Relaxed structures: PbMg2S3O12

One point defect at a time was put into PbMg2S3O12: Mg vacancy; H interstitial. The perfect cell has 36 atoms. Its lattice was held, and the atoms relaxed.

PbMg2S3O12 (P63/m), relaxed in PBE (VASP):
{"group": "P6_3/m", "cell": {"a": 8.621, "c": 7.661}, "sites": [["Mg", "4f", "1/3", "2/3", 0.5483], ["O", "6h", 0.0267, 0.8187, 0.75], ["O", "6h", 0.132, 0.6061, 0.75], ["O", "12i", 0.138, 0.4576, 0.0899], ["Pb", "2b", 0, 0, 0], ["S", "6h", 0.0338, 0.3776, 0.25]]}

A neutral Mg vacancy in PbMg2S3O12 (P63/m), 36-atom cell, relaxed in PBE (VASP):
{"group": "P3", "cell": {"a": 8.621, "c": 7.661}, "sites": [["Mg", "1b", "1/3", "2/3", 0.9533], ["Mg", "1c", "2/3", "1/3", 0.0599], ["Mg", "1c", "2/3", "1/3", 0.4628], ["O", "3d", 0.0171, 0.8225, 0.7586], ["O", "3d", 0.0863, 0.3336, 0.4112], ["O", "3d", 0.1169, 0.6045, 0.7895], ["O", "3d", 0.1466, 0.4522, 0.1111], ["O", "3d", 0.2126, 0.0744, 0.1716], ["O", "3d", 0.454, 0.3231, 0.5969], ["O", "3d", 0.4548, 0.2864, 0.9129], ["O", "3d", 0.5095, 0.1384, 0.2532], ["Pb", "1a", 0, 0, 0.4796], ["Pb", "1a", 0, 0, 0.9675], ["S", "3d", 0.0144, 0.3344, 0.2384], ["S", "3d", 0.3814, 0.3381, 0.7661]]}

A neutral H interstitial in PbMg2S3O12 (P63/m), 36-atom cell, spin-polarized, relaxed in PBE (VASP):
37
Lattice="0 0 -7.661 -4.3105 -7.466 0 -8.621 0 0" pbc="T T T"
Pb -4.297 -7.442 -7.66
Mg -4.312 -2.503 -7.286
O -9.575 -6.427 -6.972
O -6.877 -5.072 -6.971
O -9.394 -3.397 -6.972
S -9.814 -7.207 -5.746
O -4.972 -5.898 -5.746
S -6.083 -4.891 -5.746
O -5.441 -3.53 -5.746
O -2.83 -2.936 -5.746
S -9.952 -2.803 -5.746
O -1.015 -1.334 -5.746
O -4.654 -0.98 -5.746
O -6.938 -0.19 -5.746
O -9.575 -6.427 -4.52
O -6.877 -5.072 -4.52
O -9.394 -3.397 -4.52
Mg -4.312 -2.503 -4.205
Pb -4.297 -7.442 -3.831
Mg -8.617 -4.966 -3.463
O -3.487 -4.05 -3.144
O -6.05 -2.403 -3.143
O -3.42 -1.036 -3.143
O -5.976 -7.419 -1.915
O -8.207 -6.458 -1.915
O -11.86 -6.118 -1.915
H -5.591 -5.099 -1.915
S -2.937 -4.647 -1.915
O -10.061 -4.518 -1.915
O -7.548 -3.876 -1.915
S -6.846 -2.546 -1.915
O -7.91 -1.491 -1.915
S -3.128 -0.285 -1.915
O -3.487 -4.05 -0.687
O -6.05 -2.403 -0.687
O -3.42 -1.036 -0.688
Mg -8.617 -4.966 -0.367
